InGaB2P4 (C2)

InGaB2P4 was derived from InGaB2P4 (Amm2; itself made from GaP by substitution) by rearranging the Ga and In atoms into a pattern of space group C2.

How was it computed?
We optimised the atoms and lattice with plane-wave HSE06 in VASP, keeping the symmetry. For comparison we relaxed it with r2SCAN (VASP).

Computing times, on virtual CPUs of a shared Intel Xeon server
Method | k-points | One run
HSE06 (VASP) | 2×2×2 | 11 min on 16 CPUs
r2SCAN (VASP) | 5×5×5 | 3.9 min on 16 CPUs
TM (VASP) | 5×5×5 | 31 min on 8 CPUs
One run is the wall time to compute the 24-atom cell from scratch, at fixed geometry with those k-points, plus any analysis of its bands, orbitals and charges, which differs between methods. Semilocal runs correct the energies, forces and stresses of HSE06 (VASP) for a coarse k-mesh, and a single run's time leaves them out.

The formation energy's elemental references include orthorhombic P. The HSE06 k-mesh is coarse, which can put its gap about 0.05 eV off.

Where are the atoms?
The crystal is monoclinic, C2 (No. 5), with a = 9.973 Å, b = 10.687 Å, c = 7.897 Å, β = 108.4°. Its sites are B 4c (0.084, 0.5765, 0.336), 4c (0.084, 0.0907, 0.330), 4c (0.251, 0.5838, 0.004); P 2b (0, 0.1950, 1/2), 4c (0.171, 0.6807, 0.176), 4c (0.250, 0.4841, 0.514), 4c (0.084, 0.4759, 0.838), 4c (0.418, 0.4918, 0.171), 2b (0, 0.6714, 1/2), 4c (0.163, 0.1862, 0.158); Ga 4c (0.167, 0.3337, 0.672), 2a (0, 0.3325, 0); In 2a (0, 0.8344, 0), 4c (0.335, 0.3337, 0.339).

What does the calculation predict?
Band gap (eV): HSE06 gives 0.95, r2SCAN gives 0.52
Formation energy (eV/atom): HSE06 gives −0.104, r2SCAN gives −0.129
Volume per atom (Å³): HSE06 gives 16.64, r2SCAN gives 16.75

In HSE06 the gap is indirect; the valence edge is mainly P p; the conduction edge is mainly Ga s and In s. PBEsol in the program VASP disagrees on the band gap, giving 0.05 eV. Local-orbital PBEsol in the program SIESTA disagrees on the band gap, giving 0.09 eV.

What is known of its stability?
At 0 K, the machine-learned potential PET-OMat-S finds no imaginary vibration at the zone centre.